Relaxed structures: Ge3N4

In Ge3N4, one Ge atom in 12 (site 2 of 2) was replaced by B, V or Nb. All runs used one cell of 28 atoms, in which the atoms and the lattice relaxed.

Ge3N4 (P31c), relaxed in r2SCAN:
{"group": "P31c", "cell": {"a": 8.214, "c": 5.94}, "sites": [["Ge", "6c", 0.0823, 0.5115, 0.0002], ["Ge", "6c", 0.0859, 0.8325, 0.2965], ["N", "2a", 0, 0, 0.2976], ["N", "2b", "1/3", "2/3", 0.9393], ["N", "6c", 0.0031, 0.6834, 0.043], ["N", "6c", 0.0447, 0.3884, 0.2724]]}

Ge3N4 (P31c), relaxed in r2SCAN+D3(BJ):
{"group": "P31c", "cell": {"a": 8.193, "c": 5.925}, "sites": [["Ge", "6c", 0.0823, 0.5709, 0.0002], ["Ge", "6c", 0.0858, 0.2534, 0.7032], ["N", "2a", 0, 0, 0.2022], ["N", "2b", "1/3", "2/3", 0.0625], ["N", "6c", 0.0023, 0.3195, 0.9563], ["N", "6c", 0.0449, 0.6564, 0.7278]]}

B substituting for Ge (site 2 of 2) in Ge3N4 (P31c), 1 in 12, spin-polarized, relaxed in r2SCAN:
28
Lattice="-0.0028 0.0204 5.8432 8.116 0.0372 -0.0038 -4.0258 7.0072 0.0262" pbc="T T T"
Ge 1.437 3.58 0.02
N 0.039 4.69 0.418
N 8.049 0.046 1.166
Ge 1.704 0.533 1.199
Ge 6.648 1.253 1.169
Ge 3.753 5.24 1.181
N 5.029 0.399 1.316
N 1.816 2.367 1.337
N 5.308 4.326 1.328
N 2.761 4.813 2.643
N -1.277 2.234 2.677
Ge 2.434 3.028 2.938
N -1.555 7.005 2.879
Ge 4.238 0.599 2.974
Ge 5.514 3.533 2.971
N 4.092 2.397 3.359
Ge -0.268 1.749 4.109
Ge 2.785 5.862 4.116
N -3.828 6.944 4.144
N -2.269 4.81 4.231
B -2.301 6.397 4.17
N 1.215 2.78 4.252
N 1.192 6.766 4.292
N -1.283 2.283 5.549
N -1.562 6.92 5.505
N 2.817 4.769 5.569
Ge -1.626 4.095 5.803
Ge 0.216 6.477 5.822

B substituting for Ge (site 2 of 2) in Ge3N4 (P31c), 1 in 12, spin-polarized, relaxed in PBEsol:
28
Lattice="-0.0048 0.0209 5.8535 8.1245 0.0418 -0.0065 -4.0261 7.0127 0.0282" pbc="T T T"
Ge 1.438 3.577 0.018
N 0.044 4.696 0.427
N 8.056 0.05 1.165
Ge 1.705 0.524 1.206
Ge 6.656 1.261 1.165
Ge 3.754 5.25 1.18
N 5.033 0.405 1.316
N 1.818 2.363 1.339
N 5.319 4.343 1.33
N 2.758 4.816 2.644
N -1.278 2.24 2.681
Ge 2.435 3.026 2.942
N -1.554 7.021 2.898
Ge 4.246 0.601 2.979
Ge 5.519 3.543 2.974
N 4.1 2.403 3.373
Ge -0.268 1.733 4.115
Ge 2.806 5.873 4.122
N -3.824 6.945 4.148
N -2.279 4.826 4.237
B -2.318 6.415 4.179
N 1.213 2.777 4.259
N 1.21 6.785 4.304
N -1.566 6.915 5.514
N -1.284 2.293 5.555
N 2.822 4.766 5.572
Ge -1.627 4.109 5.812
Ge 0.223 6.487 5.829

B substituting for Ge (site 2 of 2) in Ge3N4 (P31c), 1 in 12, spin-polarized, relaxed in r2SCAN+D3(BJ):
28
Lattice="-0.0029 0.0209 5.8281 8.0937 0.0385 -0.0039 -4.0135 6.9892 0.0268" pbc="T T T"
Ge 1.435 3.57 0.022
N 0.042 4.677 0.428
N 8.026 0.047 1.16
Ge 1.7 0.53 1.196
Ge 6.628 1.252 1.163
Ge 3.743 5.227 1.175
N 5.013 0.402 1.314
N 1.814 2.359 1.335
N 5.295 4.318 1.327
N 2.743 4.804 2.63
N -1.268 2.233 2.665
Ge 2.427 3.022 2.932
N -1.549 6.984 2.871
Ge 4.226 0.6 2.97
Ge 5.501 3.526 2.966
N 4.082 2.394 3.36
Ge -0.267 1.744 4.097
Ge 2.779 5.847 4.103
N -3.816 6.926 4.131
N 1.21 2.773 4.243
N -2.26 4.799 4.222
B -2.293 6.381 4.159
N 1.192 6.752 4.285
N -1.287 2.277 5.53
N 2.816 4.75 5.548
N -1.556 6.906 5.49
Ge -1.62 4.085 5.791
Ge 0.217 6.462 5.811

V substituting for Ge (site 2 of 2) in Ge3N4 (P31c), 1 in 12, spin-polarized, relaxed in r2SCAN:
28
Lattice="-0.0015 0.0003 5.9548 8.2305 -0.0195 -0.002 -4.132 7.151 0.0014" pbc="T T T"
Ge -1.677 4.066 0.015
N -0.012 4.771 0.376
N 0.004 0 1.211
Ge 1.733 0.618 1.198
Ge 6.841 1.171 1.223
Ge 3.774 5.324 1.211
N 1.779 2.459 1.344
N 5.227 0.302 1.357
N 5.331 4.345 1.36
N 2.616 0.016 2.693
N 6.891 2.236 2.726
N 2.822 4.857 2.723
Ge 4.35 0.58 2.966
Ge 2.43 3.069 2.972
Ge 5.531 3.453 2.976
N 4.094 2.365 3.332
N 0 0.028 4.183
Ge -0.35 1.828 4.203
Ge 2.697 5.956 4.181
V -2.4 6.503 4.175
N 1.213 2.8 4.328
N -2.324 4.642 4.341
N 1.071 6.817 4.324
N -1.276 2.283 5.727
N 2.769 4.897 5.698
N -1.522 7.1 5.697
Ge 1.413 3.668 5.95
Ge 0.233 6.559 5.953

V substituting for Ge (site 2 of 2) in Ge3N4 (P31c), 1 in 12, spin-polarized, relaxed in PBEsol:
28
Lattice="-0.0026 0.0034 5.9625 8.247 -0.018 -0.0036 -4.139 7.157 0.0059" pbc="T T T"
Ge -1.683 4.08 0.01
N -0.016 4.775 0.389
N 0.004 0.002 1.212
Ge 1.74 0.616 1.201
Ge 6.857 1.178 1.22
Ge 3.778 5.331 1.213
N 5.245 0.3 1.36
N 1.775 2.458 1.352
N 5.34 4.356 1.357
N 2.627 0.014 2.705
N 6.9 2.245 2.726
N 2.828 4.858 2.728
Ge 4.368 0.583 2.97
Ge 2.434 3.066 2.98
Ge 5.535 3.466 2.977
N 4.102 2.368 3.348
N 0.008 0.02 4.191
Ge -0.353 1.828 4.205
Ge 2.706 5.959 4.19
V -2.4 6.521 4.186
N 1.214 2.798 4.336
N -2.336 4.668 4.34
N 1.083 6.83 4.336
N -1.28 2.295 5.729
N 2.766 4.901 5.708
N -1.521 7.108 5.701
Ge 1.405 3.668 5.962
Ge 0.241 6.566 5.965

V substituting for Ge (site 2 of 2) in Ge3N4 (P31c), 1 in 12, spin-polarized, relaxed in r2SCAN+D3(BJ):
28
Lattice="-0.0012 0.0001 5.9395 8.2088 -0.0197 -0.0017 -4.1214 7.1319 0.001" pbc="T T T"
Ge -1.673 4.055 0.018
Ge 0.235 6.542 0.001
N -0.012 4.758 0.385
N 0.004 0 1.204
Ge 1.729 0.616 1.192
Ge 6.824 1.169 1.218
Ge 3.763 5.309 1.206
N 1.774 2.451 1.343
N 5.215 0.301 1.357
N 5.316 4.335 1.359
N 2.611 0.01 2.681
N 6.878 2.237 2.714
N 2.808 4.845 2.712
Ge 4.339 0.577 2.962
Ge 2.423 3.06 2.967
Ge 5.517 3.445 2.97
N 4.083 2.359 3.334
N -0.001 0.028 4.169
Ge -0.35 1.824 4.19
Ge 2.69 5.938 4.168
V -2.393 6.486 4.162
N 1.209 2.792 4.319
N -2.317 4.63 4.332
N 1.069 6.798 4.315
N -1.281 2.276 5.708
N 2.767 4.878 5.678
N -1.515 7.086 5.678
Ge 1.409 3.657 5.938

Nb substituting for Ge (site 2 of 2) in Ge3N4 (P31c), 1 in 12, spin-polarized, relaxed in r2SCAN:
28
Lattice="-0.0147 -0.0202 5.9763 8.2871 -0.0366 -0.0203 -4.1751 7.2313 -0.0141" pbc="T T T"
Ge 0.215 6.633 -0.02
Ge -1.683 4.078 0.074
N -0.023 4.835 0.362
Ge 1.761 0.675 1.132
Ge 6.922 1.138 1.231
Ge 3.792 5.37 1.202
N -4.132 7.22 1.217
N 5.304 0.276 1.346
N 1.77 2.514 1.323
N 5.367 4.391 1.393
N 2.687 0.039 2.566
N 6.913 2.214 2.733
N 2.85 4.889 2.732
Ge 4.392 0.577 2.934
Ge 2.427 3.094 2.966
Ge 5.543 3.414 2.979
N 4.091 2.357 3.305
Nb -2.457 6.494 4.069
N 8.175 0.016 4.195
Ge -0.389 1.852 4.244
Ge 2.642 6.018 4.172
N 1.201 2.815 4.331
N 0.997 6.841 4.294
N -2.347 4.55 4.404
N 2.752 4.952 5.703
N -1.536 7.193 5.666
N -1.265 2.288 5.806
Ge 1.395 3.712 5.953

Nb substituting for Ge (site 2 of 2) in Ge3N4 (P31c), 1 in 12, spin-polarized, relaxed in PBEsol:
28
Lattice="-0.011 -0.011 5.9911 8.3092 -0.0394 -0.0152 -4.1886 7.2374 -0.0056" pbc="T T T"
Ge 0.23 6.628 -0.001
Ge -1.698 4.091 0.06
N -0.03 4.83 0.375
Ge 1.77 0.67 1.151
Ge 6.943 1.145 1.234
Ge 3.794 5.375 1.21
N -4.145 7.231 1.223
N 1.768 2.512 1.342
N 5.329 0.266 1.361
N 5.371 4.395 1.386
N 2.701 0.026 2.596
N 6.927 2.228 2.737
N 2.861 4.888 2.747
Ge 4.417 0.581 2.95
Ge 2.436 3.091 2.983
Ge 5.552 3.435 2.981
N 4.106 2.362 3.328
Nb -2.462 6.541 4.119
N 8.207 0.011 4.206
Ge -0.394 1.86 4.245
Ge 2.649 6.018 4.191
N 1.01 6.856 4.323
N 1.21 2.805 4.353
N -2.356 4.596 4.397
N 2.748 4.96 5.729
N -1.525 7.205 5.698
N -1.274 2.303 5.806
Ge 1.39 3.711 5.977

Nb substituting for Ge (site 2 of 2) in Ge3N4 (P31c), 1 in 12, spin-polarized, relaxed in r2SCAN+D3(BJ):
28
Lattice="-0.0169 -0.0222 5.9582 8.265 -0.0356 -0.0234 -4.1632 7.2127 -0.015" pbc="T T T"
Ge 0.213 6.619 -0.022
Ge -1.677 4.068 0.081
N -0.022 4.825 0.371
Ge 1.755 0.675 1.117
Ge 6.904 1.135 1.224
Ge 3.782 5.356 1.194
N -4.12 7.201 1.215
N 5.29 0.276 1.34
N 1.764 2.508 1.318
N 5.353 4.383 1.393
N 2.683 0.032 2.543
N 6.897 2.212 2.72
N 2.837 4.876 2.717
Ge 4.38 0.574 2.924
Ge 2.418 3.085 2.957
Ge 5.526 3.403 2.972
N 4.078 2.349 3.304
Nb -2.45 6.471 4.041
N 8.152 0.015 4.181
Ge -0.389 1.846 4.232
Ge 2.634 6.001 4.155
N 1.194 2.809 4.318
N 0.993 6.82 4.278
N -2.343 4.534 4.398
N 2.63 -0.031 5.648
N 2.748 4.933 5.679
N -1.267 2.28 5.788
Ge 1.389 3.703 5.936
